Fe3Co2Ni3B4 (Cm)

This crystal was modelled from Co5Ni3B4 (Amm2; itself made from Co2B by substitution) by replacing 60% of the Co by Fe in an ordered pattern.

Method
Structure relaxed by PBEsol in the program VASP. Also run on that structure: r2SCAN (VASP). Relaxed separately: the machine-learned potential MACE-MPA-0.

Computing times, on virtual CPUs of a shared Intel Xeon server
Method | k-points | One run
PBEsol (VASP) | 4×8×8 | 3.1 min on 8 CPUs
r2SCAN (VASP) | 4×8×8 | 9.6 min on 8 CPUs
MACE-MPA-0 | n/a | under 1 s on 1 CPU
One run is the wall time to compute the 12-atom cell from scratch, at fixed geometry with those k-points, plus any analysis of its bands, orbitals and charges, which differs between methods.

The density of states is a broadened average over interpolated bands, and can be 20% or more from the value at the Fermi level itself. Bulk Fe3Co2Ni3B4 was computed with parallel spins. At its relaxed geometry under PBEsol, one antiparallel start ends about 105 meV per magnetic atom higher, and no other order was tried.

Structure
Monoclinic, Cm (No. 8), with a = 6.992 Å, b = 4.185 Å, c = 7.006 Å, β = 90.2°
B 4b (0.499, 0.246, 0.754), 4b (0.001, 0.256, 0.248)
Co 2a (0.753, 0, 0.335), 2a (0.585, 0, 0)
Fe 2a (0.750, 0, 0.663), 2a (0.419, 0, 0.502), 2a (0.913, 0, 0)
Ni 2a (0.083, 0, 0.498), 2a (0.247, 0, 0.832), 2a (0.249, 0, 0.168)

Properties
Property | Method and value
Formation energy (eV/atom) | PBEsol gives −0.322, MACE-MPA-0 gives −0.264
Spin moment per atom (μB) | PBEsol gives 0.63, r2SCAN gives 0.87
Volume per atom (Å³) | PBEsol gives 8.54, MACE-MPA-0 gives 8.84
Bulk modulus (GPa) | MACE-MPA-0 gives 237
Density of states within 0.4 eV of E_F (states/eV per atom) | PBEsol gives 0.83, r2SCAN gives 0.56

It has no band gap in PBEsol, and the states at the Fermi level are mainly Fe d, Co d and Ni d.

Stability
At 0 K, MACE-MPA-0 finds no imaginary vibration in a supercell of 48 atoms.